Computed properties of Ag2MnSnS4 (I-42m)

This crystal was derived from Cu2MnSnS4 (I-42m) by replacing Cu by Ag.

How was it computed?
Structure relaxed by PBEsol in the program GPAW. Relaxed separately: the machine-learned potential MACE-MPA-0.

Computing times, on virtual CPUs of a shared server
Method | k-points | One run
PBEsol (GPAW) | 9×9×9 | 3.7 min on 8 CPUs
MACE-MPA-0 | n/a | under 1 s on 1 CPU
One run is the wall time to compute the 8-atom cell from scratch, at fixed geometry with those k-points, plus any analysis of its bands, orbitals and charges, which differs between methods.

The density of states is a broadened average over interpolated bands, and can be 20% or more from the value at the Fermi level itself. The orbitals' densities at the program's own Fermi level add up to more than the PBEsol density of states. Two such values in three are over 10% too low, and some by half. The formation energy's elemental references include antiferromagnetic fcc Mn and the S8 molecule. The spins were started parallel, and another order may lie lower.

Where are the atoms?
The crystal is tetragonal (I-42m). Its primitive cell in POSCAR format:
Ag2MnSnS4
1.0
-2.7826 2.7826 5.8312
2.7826 -2.7826 5.8312
2.7826 2.7826 -5.8312
S Mn Ag Sn
4 1 2 1
Direct
0.3633 0.8738 0
0.8738 0.3633 0
0.6367 0.6367 0.5106
0.1262 0.1262 0.4894
0 0 0
0.75 0.25 0.5
0.25 0.75 0.5
0.5 0.5 0

What is known of its stability?
At 0 K, MACE-MPA-0 finds no imaginary vibration in a supercell of 64 atoms.

What does the calculation predict?
Property | PBEsol | MACE-MPA-0
Formation energy (eV/atom) | −0.303 | −0.350
Spin moment per atom (μB) | 0.62 | n/a
Volume per atom (Å³) | 22.57 | 23.90
Bulk modulus (GPa) | n/a | 52
Density of states at E_F (states/eV per atom) | 0.10 | n/a

It has no band gap in PBEsol, and the states at the Fermi level are mainly Mn d and S p.